Relaxed structures: Ta7NbC8

One point defect at a time was put into Ta7NbC8: C vacancy (site 3 of 4); Ta vacancy (site 3 of 5). The perfect cell has 32 atoms. Its lattice was held, and the atoms relaxed.

Ta7NbC8 (P2/m), relaxed in r2SCAN:
{"group": "P2/m", "cell": {"a": 5.468, "b": 3.157, "c": 10.47, "beta": 99.94}, "sites": [["C", "2m", 0.1247, 0, 0.875], ["C", "2m", 0.3732, 0, 0.6267], ["C", "2n", 0.1223, 0.5, 0.3742], ["C", "2n", 0.3748, 0.5, 0.1251], ["Nb", "1h", 0.5, 0.5, 0.5], ["Ta", "1b", 0, 0.5, 0], ["Ta", "1c", 0, 0, 0.5], ["Ta", "1d", 0.5, 0, 0], ["Ta", "2m", 0.2508, 0, 0.2507], ["Ta", "2n", 0.2507, 0.5, 0.7505]]}

Ta7NbC8 (P2/m), relaxed in PBEsol:
{"group": "P2/m", "cell": {"a": 5.439, "b": 3.14, "c": 10.414, "beta": 99.94}, "sites": [["C", "2m", 0.1248, 0, 0.8749], ["C", "2m", 0.3736, 0, 0.6263], ["C", "2n", 0.1229, 0.5, 0.3744], ["C", "2n", 0.3749, 0.5, 0.1251], ["Nb", "1h", 0.5, 0.5, 0.5], ["Ta", "1b", 0, 0.5, 0], ["Ta", "1c", 0, 0, 0.5], ["Ta", "1d", 0.5, 0, 0], ["Ta", "2m", 0.2507, 0, 0.2507], ["Ta", "2n", 0.2506, 0.5, 0.7504]]}

Ta7NbC8 (P2/m), relaxed in r2SCAN+SOC:
{"group": "P2/m", "cell": {"a": 5.465, "b": 3.155, "c": 10.466, "beta": 99.94}, "sites": [["C", "2m", 0.1247, 0, 0.875], ["C", "2m", 0.3731, 0, 0.6268], ["C", "2n", 0.1223, 0.5, 0.3742], ["C", "2n", 0.3748, 0.5, 0.1251], ["Nb", "1h", 0.5, 0.5, 0.5], ["Ta", "1b", 0, 0.5, 0], ["Ta", "1c", 0, 0, 0.5], ["Ta", "1d", 0.5, 0, 0], ["Ta", "2m", 0.2508, 0, 0.2507], ["Ta", "2n", 0.2507, 0.5, 0.7506]]}

A neutral C vacancy (site 3 of 4) in Ta7NbC8 (P2/m), 32-atom cell, relaxed in r2SCAN:
31
Lattice="0 -6.313 0 5.4677 -3.1565 0.004 -1.8149 3.1565 10.3114" pbc="T T T"
Ta 5.454 -7.921 0.03
Ta 5.454 -4.705 0.03
Ta 2.768 -3.157 0.024
C 4.564 -6.313 1.281
C 1.821 -4.732 1.281
C 4.56 -3.156 1.256
C 1.821 -1.581 1.281
Ta 3.637 -7.879 2.549
Ta 3.637 -4.747 2.549
Ta 0.931 -6.313 2.563
Ta 0.917 -3.157 2.588
C 2.749 -6.313 3.852
C -0.009 -4.735 3.86
C 2.748 -3.157 3.853
C -0.009 -1.578 3.86
Ta 4.539 -6.313 5.179
Nb 1.836 -4.754 5.187
Ta 4.559 -3.157 5.159
Nb 1.836 -1.559 5.187
C 3.665 -4.731 6.467
C 0.902 -3.157 6.502
C 3.665 -1.582 6.467
C 0.897 0 6.476
Ta 0.022 -4.708 7.712
Ta 2.699 -3.157 7.704
Ta 0.022 -1.605 7.712
Ta 2.737 0 7.75
C 1.832 -4.733 9.024
C -0.905 -3.157 9.023
C 1.832 -1.58 9.024
Ta 0.922 -3.157 10.291

A neutral C vacancy (site 3 of 4) in Ta7NbC8 (P2/m), 32-atom cell, relaxed in PBEsol:
31
Lattice="0 -6.2804 0 5.4386 -3.1402 0.0043 -1.8048 3.1402 10.2561" pbc="T T T"
Ta 5.422 -7.883 0.031
Ta 5.422 -4.678 0.031
Ta 2.757 -3.14 0.027
C 4.54 -6.28 1.273
C 1.811 -4.707 1.273
C 4.535 -3.14 1.252
C 1.811 -1.574 1.273
Ta 3.62 -7.841 2.539
Ta 3.62 -4.72 2.539
Ta 0.922 -6.28 2.551
Ta 0.911 -3.14 2.568
C 2.732 -6.28 3.836
C -0.007 -4.71 3.841
C 2.731 -3.14 3.837
C -0.007 -1.57 3.841
Ta -0.903 0 5.133
Ta 4.519 -6.28 5.15
Nb 1.824 -4.725 5.156
Nb 1.824 -1.555 5.156
C 3.643 -4.707 6.431
C 3.643 -1.574 6.431
C 0.896 0 6.438
C 0.901 -3.14 6.46
Ta 0.024 -4.68 7.669
Ta 2.683 -3.14 7.661
Ta 0.024 -1.6 7.669
Ta 2.723 0 7.708
C 1.822 -4.709 8.975
C -0.9 -3.14 8.974
C 1.822 -1.571 8.975
Ta 0.916 -3.14 10.237

A neutral C vacancy (site 3 of 4) in Ta7NbC8 (P2/m), 32-atom cell, relaxed in r2SCAN+SOC:
31
Lattice="0 -6.3108 0 5.4654 -3.1554 0.0043 -1.8138 3.1554 10.3077" pbc="T T T"
Ta 5.452 -7.918 0.03
Ta 5.452 -4.704 0.03
Ta 2.766 -3.155 0.024
C 4.562 -6.311 1.281
C 1.821 -4.73 1.281
C 4.558 -3.155 1.256
C 1.821 -1.581 1.281
Ta 3.636 -7.877 2.547
Ta 3.636 -4.745 2.547
Ta 0.93 -6.311 2.561
Ta 0.916 -3.155 2.588
C 2.748 -6.311 3.851
C -0.009 -4.733 3.858
C 2.747 -3.155 3.852
C -0.009 -1.578 3.858
Ta 4.537 -6.311 5.178
Nb 1.836 -4.752 5.185
Ta 4.558 -3.155 5.156
Nb 1.836 -1.559 5.185
C 3.663 -4.73 6.465
C 0.902 -3.155 6.5
C 3.663 -1.581 6.465
C 0.897 0 6.474
Ta 0.022 -4.706 7.71
Ta 2.699 -3.155 7.702
Ta 0.022 -1.605 7.71
Ta 2.736 0 7.748
C 1.831 -4.732 9.021
C -0.905 -3.155 9.02
C 1.831 -1.579 9.021
Ta 0.922 -3.155 10.288

A neutral Ta vacancy (site 3 of 5) in Ta7NbC8 (P2/m), 32-atom cell, relaxed in r2SCAN:
{"group": "C2/m", "cell": {"a": 10.935, "b": 6.313, "c": 10.943, "beta": 109.54}, "sites": [["C", "4i", 0.1239, 0, 0.8748], ["C", "4i", 0.1241, 0, 0.3746], ["C", "4i", 0.1249, 0.5, 0.8743], ["C", "4i", 0.1272, 0.5, 0.3707], ["C", "8j", 0.1247, 0.2482, 0.1255], ["C", "8j", 0.1273, 0.2437, 0.6283], ["Nb", "4f", 0.25, 0.25, 0.5], ["Ta", "2a", 0, 0, 0], ["Ta", "2b", 0, 0.5, 0], ["Ta", "2c", 0, 0, 0.5], ["Ta", "4e", 0.25, 0.25, 0], ["Ta", "4i", 0.2442, 0.5, 0.7432], ["Ta", "4i", 0.2475, 0.5, 0.2431], ["Ta", "8j", 0.0003, 0.2553, 0.256]]}

A neutral Ta vacancy (site 3 of 5) in Ta7NbC8 (P2/m), 32-atom cell, relaxed in PBEsol:
{"group": "C2/m", "cell": {"a": 10.877, "b": 6.28, "c": 10.885, "beta": 109.55}, "sites": [["C", "4i", 0.124, 0.5, 0.8745], ["C", "4i", 0.1244, 0.5, 0.375], ["C", "4i", 0.1248, 0, 0.8743], ["C", "4i", 0.1269, 0, 0.372], ["C", "8j", 0.1249, 0.2515, 0.1257], ["C", "8j", 0.1267, 0.2549, 0.6271], ["Nb", "4f", 0.25, 0.25, 0.5], ["Ta", "2a", 0, 0, 0], ["Ta", "2b", 0, 0.5, 0], ["Ta", "2d", 0, 0.5, 0.5], ["Ta", "4e", 0.25, 0.25, 0], ["Ta", "4i", 0.245, 0, 0.744], ["Ta", "4i", 0.248, 0, 0.2445], ["Ta", "8j", 0.0003, 0.2454, 0.2553]]}

A neutral Ta vacancy (site 3 of 5) in Ta7NbC8 (P2/m), 32-atom cell, relaxed in r2SCAN+SOC:
{"group": "C2/m", "cell": {"a": 10.931, "b": 6.311, "c": 10.939, "beta": 109.54}, "sites": [["C", "4i", 0.1239, 0.5, 0.8748], ["C", "4i", 0.124, 0.5, 0.3746], ["C", "4i", 0.1249, 0, 0.8744], ["C", "4i", 0.1271, 0, 0.3706], ["C", "8j", 0.1247, 0.2518, 0.1255], ["C", "8j", 0.1273, 0.2563, 0.6283], ["Nb", "4f", 0.25, 0.25, 0.5], ["Ta", "2a", 0, 0, 0], ["Ta", "2b", 0, 0.5, 0], ["Ta", "2d", 0, 0.5, 0.5], ["Ta", "4e", 0.25, 0.25, 0], ["Ta", "4i", 0.2442, 0, 0.7432], ["Ta", "4i", 0.2475, 0, 0.2431], ["Ta", "8j", 0.0003, 0.2447, 0.256]]}
